Relaxed structures: Co5Ga4Al

Films of Co5Ga4Al with (101) faces were cut to different thicknesses. Each has the bulk's composition, and bare surfaces. Indices refer to the conventional cell of the ordered crystal (P4/mmm). On the cubic axes of the simpler crystal in which Al and Ga aren't told apart, (101) is of the type {510}. The in-plane lattice was held at the bulk's, and all atoms relaxed.

The (101) surface of Co5Ga4Al (P4/mmm), 5.6 Å film, spin-polarized, relaxed in PBEsol:
20
Lattice="14.4414 0 0 0 2.8386 0 0 0 18.0102" pbc="T T F"
Ga 0.809 1.419 6.464
Co 8.665 0 6.688
Ga 3.938 1.419 6.975
Co 11.04 0 7.219
Al 6.851 1.419 7.548
Co 13.799 0 7.637
Co 2.225 0 7.848
Ga 9.47 1.419 8.412
Co 5.094 0 8.522
Ga 12.201 1.419 8.779
Ga 0.566 1.419 9.231
Co 7.674 0 9.488
Ga 3.298 1.419 9.598
Co 10.542 0 10.162
Co 13.41 0 10.373
Al 5.917 1.419 10.462
Co 1.727 0 10.791
Ga 8.829 1.419 11.035
Co 4.102 0 11.322
Ga 11.959 1.419 11.547

The (101) surface of Co5Ga4Al (P4/mmm), 5.6 Å film, spin-polarized, relaxed in r2SCAN (doubtful):
20
Lattice="14.4688 0 0 0 2.8413 0 0 0 18.0102" pbc="T T F"
Ga 0.802 1.421 6.387
Co 8.659 0 6.662
Ga 3.906 1.421 6.963
Co 11.184 0 7.155
Co 13.664 0 7.489
Al 6.847 1.421 7.62
Co 2.165 0 7.824
Ga 9.518 1.421 8.429
Co 5.049 0 8.497
Ga 12.264 1.421 8.919
Ga 0.528 1.421 9.091
Co 7.743 0 9.513
Ga 3.274 1.421 9.581
Co 10.627 0 10.186
Al 5.945 1.421 10.391
Co 13.597 0 10.521
Co 1.608 0 10.855
Ga 8.886 1.421 11.047
Co 4.133 0 11.348
Ga 11.99 1.421 11.623

The (101) surface of Co5Ga4Al (P4/mmm), 8.3 Å film, spin-polarized, relaxed in PBEsol:
30
Lattice="14.4414 0 0 0 2.8386 0 0 0 20.7934" pbc="T T F"
Ga 0.905 1.419 6.529
Co 8.599 0 6.582
Co 11.033 0 7.114
Ga 3.925 1.419 7.088
Al 6.813 1.419 7.494
Co 13.841 0 7.642
Co 2.255 0 8.039
Ga 9.471 1.419 8.268
Co 5.091 0 8.621
Ga 12.188 1.419 8.687
Ga 0.528 1.419 9.241
Co 7.764 0 9.339
Ga 3.375 1.419 9.775
Co 10.54 0 9.971
Co 13.326 0 10.397
Al 6.105 1.419 10.397
Co 1.67 0 10.823
Ga 8.835 1.419 11.019
Co 4.445 0 11.455
Ga 11.682 1.419 11.552
Ga 0.021 1.419 12.106
Co 7.119 0 12.172
Ga 2.739 1.419 12.526
Co 9.955 0 12.754
Co 12.81 0 13.151
Al 5.396 1.419 13.299
Co 1.177 0 13.679
Ga 8.285 1.419 13.706
Co 3.611 0 14.212
Ga 11.304 1.419 14.264

The (101) surface of Co5Ga4Al (P4/mmm), 11.1 Å film, spin-polarized, relaxed in PBEsol:
40
Lattice="14.4414 0 0 0 2.8386 0 0 0 23.5765" pbc="T T F"
Co 8.577 0 6.551
Ga 0.958 1.419 6.559
Co 11.008 0 7.069
Ga 3.926 1.419 7.07
Al 6.792 1.419 7.474
Co 13.899 0 7.673
Co 2.276 0 8.085
Ga 9.462 1.419 8.23
Co 5.077 0 8.628
Ga 12.2 1.419 8.623
Co 7.758 0 9.297
Ga 0.569 1.419 9.281
Ga 3.383 1.419 9.8
Co 10.568 0 9.906
Co 13.309 0 10.384
Al 6.108 1.419 10.377
Co 1.694 0 10.92
Ga 8.863 1.419 10.962
Co 4.447 0 11.497
Ga 11.663 1.419 11.538
Ga 14.43 1.419 12.039
Co 7.205 0 12.08
Ga 2.789 1.419 12.615
Co 9.957 0 12.657
Co 12.785 0 13.193
Al 5.544 1.419 13.199
Co 1.084 0 13.671
Ga 8.269 1.419 13.776
Co 3.894 0 14.279
Ga 11.083 1.419 14.295
Co 6.575 0 14.948
Ga 13.894 1.419 14.954
Ga 2.189 1.419 15.347
Co 9.376 0 15.491
Co 12.194 0 15.903
Al 4.86 1.419 16.103
Co 0.644 0 16.508
Ga 7.725 1.419 16.507
Co 3.075 0 17.026
Ga 10.694 1.419 17.017

The (101) surface of Co5Ga4Al (P4/mmm), 11.1 Å film, spin-polarized, relaxed in r2SCAN (doubtful):
40
Lattice="14.4688 0 0 0 2.8413 0 0 0 23.5765" pbc="T T F"
Co 8.602 0 6.495
Ga 0.937 1.421 6.475
Co 11.108 0 6.897
Ga 3.932 1.421 7.078
Co 13.819 0 7.534
Al 6.825 1.421 7.571
Co 2.217 0 8.002
Ga 9.511 1.421 8.234
Co 5.09 0 8.634
Ga 12.22 1.421 8.66
Ga 0.532 1.421 9.193
Co 7.826 0 9.342
Ga 3.362 1.421 9.753
Co 10.61 0 9.897
Co 13.355 0 10.366
Al 6.136 1.421 10.381
Co 1.67 0 10.877
Ga 8.91 1.421 11.006
Co 4.45 0 11.467
Ga 11.691 1.421 11.548
Ga 14.452 1.421 12.028
Co 7.223 0 12.11
Ga 2.764 1.421 12.57
Co 10.004 0 12.7
Co 12.788 0 13.21
Al 5.537 1.421 13.196
Co 1.064 0 13.679
Ga 8.312 1.421 13.823
Co 3.848 0 14.235
Ga 11.142 1.421 14.383
Co 6.584 0 14.943
Ga 13.923 1.421 14.917
Ga 2.163 1.421 15.343
Co 9.457 0 15.575
Co 12.324 0 16.043
Al 4.849 1.421 16.005
Ga 7.742 1.421 16.498
Co 0.565 0 16.68
Co 3.072 0 17.081
Ga 10.736 1.421 17.101
